Relaxed structures: SnGeIn4Se8

One point defect at a time was put into SnGeIn4Se8: In-on-Se antisite (next to 1 Ge and 3 In); Se vacancy (next to 3 In and 1 Sn). The perfect cell has 28 atoms. Its lattice was held, and the atoms relaxed.

SnGeIn4Se8 (R3m), relaxed in r2SCAN:
{"group": "R3m", "cell": {"a": 8.142, "c": 20.479}, "sites": [["Ge", "3a", 0, 0, 0.7578], ["In", "3a", 0, 0, 0], ["In", "9b", 0.1698, 0.3397, 0.2114], ["Se", "3a", 0, 0, 0.137], ["Se", "3a", 0, 0, 0.6158], ["Se", "9b", 0.0027, 0.5013, 0.1381], ["Se", "9b", 0.1765, 0.353, 0.9567], ["Sn", "3a", 0, 0, 0.3839]]}

A neutral In-on-Se antisite (next to 1 Ge and 3 In) in SnGeIn4Se8 (R3m), 28-atom cell, relaxed in r2SCAN:
28
Lattice="4.071 -7.0512 0 4.071 7.0512 0 -4.071 -2.3504 13.6529" pbc="T T T"
In -0.002 -0.004 0.215
Sn 4.069 -2.354 0.988
Ge 4.069 2.347 1.616
Se 2.015 -3.858 2.429
Se 3.794 0.176 2.429
Se 2.327 3.671 2.429
Se -0.002 -0.004 2.956
In 1.471 -1.98 4.361
In 5.692 -0.291 4.361
In 0.973 2.26 4.361
In 4.069 -2.354 5.631
Se 2.308 -5.348 6.099
Se -0.6 -2.382 6.099
Se 2.357 0.668 6.099
In -0.002 -4.704 7.069
Sn -0.002 -0.004 7.728
Ge 4.069 -2.354 8.688
Se -2.037 -1.161 9.655
Se 2.017 -1.187 9.655
Se 0.013 2.337 9.655
Se -0.002 -4.704 9.763
In 2.041 -5.879 11.208
In -0.006 -2.348 11.208
In 2.03 1.165 11.208
Se -0.002 -0.004 12.709
Se 0.005 -6.944 12.799
Se -1.946 -3.591 12.799
Se 1.934 -3.578 12.799

A neutral In-on-Se antisite (next to 1 Ge and 3 In) in SnGeIn4Se8 (R3m), 28-atom cell, relaxed in PBEsol:
28
Lattice="4.0848 -7.0751 0 4.0848 7.0751 0 -4.0848 -2.3584 13.1799" pbc="T T T"
In -0.002 -0.004 0.131
Sn 4.083 -2.362 1.062
Ge 4.083 2.355 1.587
Se 2.067 -3.946 2.399
Se 3.719 0.176 2.399
Se 2.377 3.759 2.399
Se -0.002 -0.004 2.831
In 1.479 -1.964 4.2
In 5.729 -0.307 4.2
In 0.955 2.259 4.2
In 4.083 -2.362 5.468
Se 2.355 -5.335 5.859
Se -0.648 -2.372 5.859
Se 2.372 0.621 5.859
In -0.002 -4.72 6.743
Sn -0.002 -0.004 7.454
Ge 4.083 -2.362 8.385
Se -2.038 -1.158 9.289
Se 2.015 -1.19 9.289
Se 0.016 2.336 9.289
Se -0.002 -4.72 9.409
In 2.045 -5.891 10.812
In -0.011 -2.362 10.812
In 2.045 1.168 10.812
Se -0.002 -0.004 12.262
Se 0.012 -6.937 12.395
Se -1.929 -3.625 12.395
Se 1.91 -3.6 12.395

A neutral Se vacancy (next to 3 In and 1 Sn) in SnGeIn4Se8 (R3m), 28-atom cell, relaxed in r2SCAN:
27
Lattice="4.071 -7.0512 0 4.071 7.0512 0 -4.071 -2.3504 13.6529" pbc="T T T"
Sn 3.777 -2.181 0.871
Ge 3.733 2.545 1.696
Se 5.564 -3.212 2.739
Se 1.68 -3.354 2.753
Se 3.745 0.222 2.753
Se -0.333 0.192 3.022
In 3.673 -4.451 4.327
In 1.684 -0.972 4.303
In 5.691 -0.955 4.327
Se 3.637 -2.1 5.729
Se -0.371 -2.106 6.029
Se 1.638 1.374 6.029
Se 1.913 -5.805 6.082
In 3.831 2.489 6.951
Sn -0.135 0.078 7.867
Ge 4.66 -2.691 8.687
Se 2.396 -1.383 9.235
Se 0.295 -4.871 9.568
Se -1.779 -1.464 10.158
Se 0.379 2.272 10.158
In 0.646 -2.509 10.911
In 2.495 0.695 10.911
In -1.631 0.942 11.658
Se 0.538 -0.311 12.637
Se 0.161 -6.977 12.845
Se 2.052 -3.702 12.845
In -3.247 -2.826 12.946

A neutral Se vacancy (next to 3 In and 1 Sn) in SnGeIn4Se8 (R3m), 28-atom cell, relaxed in PBEsol:
27
Lattice="4.0848 -7.0751 0 4.0848 7.0751 0 -4.0848 -2.3584 13.1799" pbc="T T T"
Sn 3.696 -2.134 0.765
Ge 3.806 2.519 1.65
Se 5.57 -3.216 2.52
Se 1.753 -3.362 2.645
Se 3.789 0.163 2.645
Se -0.272 0.157 2.801
In 3.776 -4.488 4.135
In 5.775 -1.026 4.135
In 1.725 -0.996 4.185
Se 3.724 -2.15 5.595
Se 1.996 -5.869 5.826
Se -0.34 -2.127 5.79
Se 1.672 1.358 5.79
In 3.905 2.462 6.617
Sn -0.113 0.065 7.682
Ge 4.62 -2.667 8.32
Se 2.352 -1.358 8.851
Se 0.287 -4.882 9.258
Se -1.784 -1.419 9.751
Se 0.337 2.254 9.751
In 0.611 -2.486 10.536
In 2.459 0.714 10.536
In -1.702 0.983 11.22
Se 0.472 -0.273 12.28
Se 0.12 -6.99 12.449
Se 2.029 -3.684 12.449
In -3.41 -2.748 12.994
